Relaxed structures: Ta6CN2

One point defect at a time was put into Ta6CN2: C-on-N antisite (site 1 of 2); N vacancy (site 2 of 2); N interstitial. The perfect cell has 27 atoms. Its lattice was held, and the atoms relaxed.

Ta6CN2 (P312), relaxed in LDA (VASP):
{"group": "P312", "cell": {"a": 5.273, "c": 4.883}, "sites": [["C", "1d", "1/3", "2/3", 0.5], ["N", "1a", 0, 0, 0], ["N", "1f", "2/3", "1/3", 0.5], ["Ta", "6l", 0.3363, 0.0011, 0.754]]}

A neutral C-on-N antisite (site 1 of 2) in Ta6CN2 (P312), 27-atom cell, relaxed in LDA (VASP):
{"group": "R32", "cell": {"a": 9.134, "c": 14.648}, "sites": [["C", "3b", 0, 0, 0.5], ["C", "9e", 0, 0.6656, 0.5], ["N", "6c", 0, 0, 0.1666], ["N", "9d", 0, 0.3329, 0], ["Ta", "18f", 0.1081, 0.8869, 0.4151], ["Ta", "18f", 0.109, 0.8882, 0.0818], ["Ta", "18f", 0.1102, 0.2208, 0.749]]}

A neutral N vacancy (site 2 of 2) in Ta6CN2 (P312), 27-atom cell, relaxed in LDA (VASP):
{"group": "R32", "cell": {"a": 9.134, "c": 14.648}, "sites": [["C", "9e", 0, 0.3345, 0.5], ["N", "6c", 0, 0, 0.3335], ["N", "9e", 0, 0.6647, 0.5], ["Ta", "18f", 0.1059, 0.553, 0.7472], ["Ta", "18f", 0.1088, 0.5552, 0.0822], ["Ta", "18f", 0.1104, 0.5556, 0.4157]]}

A neutral N interstitial in Ta6CN2 (P312), 27-atom cell, relaxed in LDA (VASP):
{"group": "R32", "cell": {"a": 9.134, "c": 14.648}, "sites": [["C", "9d", 0, 0.3321, 0], ["N", "3a", 0, 0, 0], ["N", "3b", 0, 0, 0.5], ["N", "6c", 0, 0, 0.1729], ["N", "9d", 0, 0.6679, 0], ["Ta", "18f", 0.1081, 0.5547, 0.9161], ["Ta", "18f", 0.1098, 0.8892, 0.9149], ["Ta", "18f", 0.1108, 0.8887, 0.5816]]}
